Relaxed structures: YPd4Cu2Si

Biaxial strain was applied to YPd4Cu2Si in the (0001) plane. Positive strain is tensile. Indices refer to the conventional cell of the ordered crystal (R-3m). The atoms and the rest of the lattice relaxed, so that the only stress is the imposed one.

YPd4Cu2Si (R-3m), unstable to distortion according to a learned potential, relaxed in r2SCAN+D3(BJ)-ATM+SOC:
{"group": "R-3m", "cell": {"a": 4.365, "c": 21.898}, "sites": [["Cu", "6c", 0, 0, 0.2551], ["Pd", "6c", 0, 0, 0.134], ["Pd", "6c", 0, 0, 0.394], ["Si", "3b", 0, 0, 0.5], ["Y", "3a", 0, 0, 0]]}

YPd4Cu2Si (R-3m), unstable to distortion according to a learned potential, relaxed in HSE06:
{"group": "R-3m", "cell": {"a": 4.405, "c": 21.858}, "sites": [["Cu", "6c", 0, 0, 0.2548], ["Pd", "6c", 0, 0, 0.1339], ["Pd", "6c", 0, 0, 0.3937], ["Si", "3b", 0, 0, 0.5], ["Y", "3a", 0, 0, 0]]}

YPd4Cu2Si (R-3m), -1.5% biaxial strain in the (0001) plane, relaxed in r2SCAN:
{"group": "R-3m", "cell": {"a": 4.312, "c": 22.469}, "sites": [["Cu", "6c", 0, 0, 0.2532], ["Pd", "6c", 0, 0, 0.1338], ["Pd", "6c", 0, 0, 0.396], ["Si", "3b", 0, 0, 0.5], ["Y", "3a", 0, 0, 0]]}

YPd4Cu2Si (R-3m), -1.5% biaxial strain in the (0001) plane, relaxed in PBEsol:
{"group": "R-3m", "cell": {"a": 4.287, "c": 22.185}, "sites": [["Cu", "6c", 0, 0, 0.2537], ["Pd", "6c", 0, 0, 0.1335], ["Pd", "6c", 0, 0, 0.3949], ["Si", "3b", 0, 0, 0.5], ["Y", "3a", 0, 0, 0]]}

YPd4Cu2Si (R-3m), -1.5% biaxial strain in the (0001) plane, relaxed in r2SCAN+D3(BJ)-ATM+SOC:
{"group": "R-3m", "cell": {"a": 4.299, "c": 22.34}, "sites": [["Cu", "6c", 0, 0, 0.2532], ["Pd", "6c", 0, 0, 0.1336], ["Pd", "6c", 0, 0, 0.3955], ["Si", "3b", 0, 0, 0.5], ["Y", "3a", 0, 0, 0]]}

YPd4Cu2Si (R-3m), -1.5% biaxial strain in the (0001) plane, relaxed in HSE06:
{"group": "R-3m", "cell": {"a": 4.339, "c": 22.241}, "sites": [["Cu", "6c", 0, 0, 0.253], ["Pd", "6c", 0, 0, 0.1336], ["Pd", "6c", 0, 0, 0.3948], ["Si", "3b", 0, 0, 0.5], ["Y", "3a", 0, 0, 0]]}

YPd4Cu2Si (R-3m), -0.75% biaxial strain in the (0001) plane, relaxed in r2SCAN:
{"group": "R-3m", "cell": {"a": 4.345, "c": 22.23}, "sites": [["Cu", "6c", 0, 0, 0.2542], ["Pd", "6c", 0, 0, 0.1339], ["Pd", "6c", 0, 0, 0.3952], ["Si", "3b", 0, 0, 0.5], ["Y", "3a", 0, 0, 0]]}

YPd4Cu2Si (R-3m), -0.75% biaxial strain in the (0001) plane, relaxed in PBEsol:
{"group": "R-3m", "cell": {"a": 4.32, "c": 21.96}, "sites": [["Cu", "6c", 0, 0, 0.2547], ["Pd", "6c", 0, 0, 0.1336], ["Pd", "6c", 0, 0, 0.3941], ["Si", "3b", 0, 0, 0.5], ["Y", "3a", 0, 0, 0]]}

YPd4Cu2Si (R-3m), -0.75% biaxial strain in the (0001) plane, relaxed in r2SCAN+D3(BJ)-ATM+SOC:
{"group": "R-3m", "cell": {"a": 4.332, "c": 22.108}, "sites": [["Cu", "6c", 0, 0, 0.2542], ["Pd", "6c", 0, 0, 0.1338], ["Pd", "6c", 0, 0, 0.3947], ["Si", "3b", 0, 0, 0.5], ["Y", "3a", 0, 0, 0]]}

YPd4Cu2Si (R-3m), -0.75% biaxial strain in the (0001) plane, relaxed in HSE06:
{"group": "R-3m", "cell": {"a": 4.372, "c": 22.039}, "sites": [["Cu", "6c", 0, 0, 0.254], ["Pd", "6c", 0, 0, 0.1337], ["Pd", "6c", 0, 0, 0.3942], ["Si", "3b", 0, 0, 0.5], ["Y", "3a", 0, 0, 0]]}

YPd4Cu2Si (R-3m), +0.75% biaxial strain in the (0001) plane, relaxed in r2SCAN:
{"group": "R-3m", "cell": {"a": 4.41, "c": 21.823}, "sites": [["Cu", "6c", 0, 0, 0.256], ["Pd", "6c", 0, 0, 0.1344], ["Pd", "6c", 0, 0, 0.3939], ["Si", "3b", 0, 0, 0.5], ["Y", "3a", 0, 0, 0]]}

YPd4Cu2Si (R-3m), +0.75% biaxial strain in the (0001) plane, relaxed in PBEsol:
{"group": "R-3m", "cell": {"a": 4.385, "c": 21.583}, "sites": [["Cu", "6c", 0, 0, 0.2563], ["Pd", "6c", 0, 0, 0.1341], ["Pd", "6c", 0, 0, 0.3929], ["Si", "3b", 0, 0, 0.5], ["Y", "3a", 0, 0, 0]]}

YPd4Cu2Si (R-3m), +0.75% biaxial strain in the (0001) plane, relaxed in r2SCAN+D3(BJ)-ATM+SOC:
{"group": "R-3m", "cell": {"a": 4.398, "c": 21.715}, "sites": [["Cu", "6c", 0, 0, 0.2559], ["Pd", "6c", 0, 0, 0.1343], ["Pd", "6c", 0, 0, 0.3934], ["Si", "3b", 0, 0, 0.5], ["Y", "3a", 0, 0, 0]]}

YPd4Cu2Si (R-3m), +0.75% biaxial strain in the (0001) plane, relaxed in HSE06:
{"group": "R-3m", "cell": {"a": 4.438, "c": 21.694}, "sites": [["Cu", "6c", 0, 0, 0.2557], ["Pd", "6c", 0, 0, 0.1341], ["Pd", "6c", 0, 0, 0.3933], ["Si", "3b", 0, 0, 0.5], ["Y", "3a", 0, 0, 0]]}

YPd4Cu2Si (R-3m), +1.5% biaxial strain in the (0001) plane, relaxed in r2SCAN:
{"group": "R-3m", "cell": {"a": 4.443, "c": 21.651}, "sites": [["Cu", "6c", 0, 0, 0.2567], ["Pd", "6c", 0, 0, 0.1346], ["Pd", "6c", 0, 0, 0.3933], ["Si", "3b", 0, 0, 0.5], ["Y", "3a", 0, 0, 0]]}

YPd4Cu2Si (R-3m), +1.5% biaxial strain in the (0001) plane, relaxed in PBEsol:
{"group": "R-3m", "cell": {"a": 4.418, "c": 21.425}, "sites": [["Cu", "6c", 0, 0, 0.257], ["Pd", "6c", 0, 0, 0.1343], ["Pd", "6c", 0, 0, 0.3923], ["Si", "3b", 0, 0, 0.5], ["Y", "3a", 0, 0, 0]]}

YPd4Cu2Si (R-3m), +1.5% biaxial strain in the (0001) plane, relaxed in r2SCAN+D3(BJ)-ATM+SOC:
{"group": "R-3m", "cell": {"a": 4.43, "c": 21.55}, "sites": [["Cu", "6c", 0, 0, 0.2566], ["Pd", "6c", 0, 0, 0.1345], ["Pd", "6c", 0, 0, 0.3929], ["Si", "3b", 0, 0, 0.5], ["Y", "3a", 0, 0, 0]]}

YPd4Cu2Si (R-3m), +1.5% biaxial strain in the (0001) plane, relaxed in HSE06:
{"group": "R-3m", "cell": {"a": 4.471, "c": 21.548}, "sites": [["Cu", "6c", 0, 0, 0.2564], ["Pd", "6c", 0, 0, 0.1344], ["Pd", "6c", 0, 0, 0.3929], ["Si", "3b", 0, 0, 0.5], ["Y", "3a", 0, 0, 0]]}

YPd4Cu2Si (R-3m), +1.5% biaxial strain in the (0001) plane, other dimensions held, relaxed in r2SCAN:
{"group": "R-3m", "cell": {"a": 4.443, "c": 22.016}, "sites": [["Cu", "6c", 0, 0, 0.256], ["Pd", "6c", 0, 0, 0.1346], ["Pd", "6c", 0, 0, 0.3947], ["Si", "3b", 0, 0, 0.5], ["Y", "3a", 0, 0, 0]]}

YPd4Cu2Si (R-3m), +1.5% biaxial strain in the (0001) plane, other dimensions held, relaxed in PBEsol:
{"group": "R-3m", "cell": {"a": 4.418, "c": 21.76}, "sites": [["Cu", "6c", 0, 0, 0.2563], ["Pd", "6c", 0, 0, 0.1343], ["Pd", "6c", 0, 0, 0.3936], ["Si", "3b", 0, 0, 0.5], ["Y", "3a", 0, 0, 0]]}

YPd4Cu2Si (R-3m), +1.5% biaxial strain in the (0001) plane, other dimensions held, relaxed in r2SCAN+D3(BJ)-ATM+SOC:
{"group": "R-3m", "cell": {"a": 4.43, "c": 21.901}, "sites": [["Cu", "6c", 0, 0, 0.256], ["Pd", "6c", 0, 0, 0.1345], ["Pd", "6c", 0, 0, 0.3942], ["Si", "3b", 0, 0, 0.5], ["Y", "3a", 0, 0, 0]]}

YPd4Cu2Si (R-3m), +1.5% biaxial strain in the (0001) plane, other dimensions held, relaxed in HSE06:
{"group": "R-3m", "cell": {"a": 4.471, "c": 21.858}, "sites": [["Cu", "6c", 0, 0, 0.2557], ["Pd", "6c", 0, 0, 0.1343], ["Pd", "6c", 0, 0, 0.394], ["Si", "3b", 0, 0, 0.5], ["Y", "3a", 0, 0, 0]]}
